Relaxed structures: CuInTe2

Biaxial strain was applied to CuInTe2 in the (001) plane. Positive strain is tensile. The atoms and the rest of the lattice relaxed, so that the only stress is the imposed one.

CuInTe2 (I-42d), -2% biaxial strain in the (001) plane, relaxed in HSE06 (VASP):
{"group": "I-42d", "cell": {"a": 6.122, "c": 12.788}, "sites": [["Cu", "4a", 0, 0, 0], ["In", "4b", 0, 0, 0.5], ["Te", "8d", 0.2203, 0.75, 0.125]]}

CuInTe2 (I-42d), -2% biaxial strain in the (001) plane, relaxed in PBEsol (VASP):
{"group": "I-42d", "cell": {"a": 6.058, "c": 12.699}, "sites": [["Cu", "4a", 0, 0, 0], ["In", "4b", 0, 0, 0.5], ["Te", "8d", 0.212, 0.75, 0.125]]}

CuInTe2 (I-42d), -2% biaxial strain in the (001) plane, relaxed in r2SCAN (VASP):
{"group": "I-42d", "cell": {"a": 6.109, "c": 12.779}, "sites": [["Cu", "4a", 0, 0, 0], ["In", "4b", 0, 0, 0.5], ["Te", "8d", 0.2152, 0.75, 0.125]]}

CuInTe2 (I-42d), -1% biaxial strain in the (001) plane, relaxed in HSE06 (VASP):
{"group": "I-42d", "cell": {"a": 6.185, "c": 12.652}, "sites": [["Cu", "4a", 0, 0, 0], ["In", "4b", 0, 0, 0.5], ["Te", "8d", 0.2211, 0.75, 0.125]]}

CuInTe2 (I-42d), -1% biaxial strain in the (001) plane, relaxed in PBEsol (VASP):
{"group": "I-42d", "cell": {"a": 6.12, "c": 12.547}, "sites": [["Cu", "4a", 0, 0, 0], ["In", "4b", 0, 0, 0.5], ["Te", "8d", 0.2126, 0.75, 0.125]]}

CuInTe2 (I-42d), -1% biaxial strain in the (001) plane, relaxed in r2SCAN (VASP):
{"group": "I-42d", "cell": {"a": 6.171, "c": 12.631}, "sites": [["Cu", "4a", 0, 0, 0], ["In", "4b", 0, 0, 0.5], ["Te", "8d", 0.2158, 0.75, 0.125]]}

CuInTe2 (I-42d), +1% biaxial strain in the (001) plane, relaxed in HSE06 (VASP):
{"group": "I-42d", "cell": {"a": 6.31, "c": 12.375}, "sites": [["Cu", "4a", 0, 0, 0], ["In", "4b", 0, 0, 0.5], ["Te", "8d", 0.2228, 0.75, 0.125]]}

CuInTe2 (I-42d), +1% biaxial strain in the (001) plane, relaxed in PBEsol (VASP):
{"group": "I-42d", "cell": {"a": 6.244, "c": 12.239}, "sites": [["Cu", "4a", 0, 0, 0], ["In", "4b", 0, 0, 0.5], ["Te", "8d", 0.2137, 0.75, 0.125]]}

CuInTe2 (I-42d), +1% biaxial strain in the (001) plane, relaxed in r2SCAN (VASP):
{"group": "I-42d", "cell": {"a": 6.296, "c": 12.333}, "sites": [["Cu", "4a", 0, 0, 0], ["In", "4b", 0, 0, 0.5], ["Te", "8d", 0.217, 0.75, 0.125]]}

CuInTe2 (I-42d), +2% biaxial strain in the (001) plane, relaxed in HSE06 (VASP):
{"group": "I-42d", "cell": {"a": 6.372, "c": 12.221}, "sites": [["Cu", "4a", 0, 0, 0], ["In", "4b", 0, 0, 0.5], ["Te", "8d", 0.2237, 0.75, 0.125]]}

CuInTe2 (I-42d), +2% biaxial strain in the (001) plane, relaxed in PBEsol (VASP):
{"group": "I-42d", "cell": {"a": 6.306, "c": 12.086}, "sites": [["Cu", "4a", 0, 0, 0], ["In", "4b", 0, 0, 0.5], ["Te", "8d", 0.2143, 0.75, 0.125]]}

CuInTe2 (I-42d), +2% biaxial strain in the (001) plane, relaxed in r2SCAN (VASP):
{"group": "I-42d", "cell": {"a": 6.358, "c": 12.185}, "sites": [["Cu", "4a", 0, 0, 0], ["In", "4b", 0, 0, 0.5], ["Te", "8d", 0.2177, 0.75, 0.125]]}

CuInTe2 (I-42d), +2% biaxial strain in the (001) plane, other dimensions held, relaxed in HSE06 (VASP):
{"group": "I-42d", "cell": {"a": 6.372, "c": 12.538}, "sites": [["Cu", "4a", 0, 0, 0], ["In", "4b", 0, 0, 0.5], ["Te", "8d", 0.2245, 0.75, 0.125]]}

CuInTe2 (I-42d), +2% biaxial strain in the (001) plane, other dimensions held, relaxed in PBEsol (VASP):
{"group": "I-42d", "cell": {"a": 6.306, "c": 12.394}, "sites": [["Cu", "4a", 0, 0, 0], ["In", "4b", 0, 0, 0.5], ["Te", "8d", 0.2142, 0.75, 0.125]]}

CuInTe2 (I-42d), +2% biaxial strain in the (001) plane, other dimensions held, relaxed in r2SCAN (VASP):
{"group": "I-42d", "cell": {"a": 6.358, "c": 12.484}, "sites": [["Cu", "4a", 0, 0, 0], ["In", "4b", 0, 0, 0.5], ["Te", "8d", 0.218, 0.75, 0.125]]}
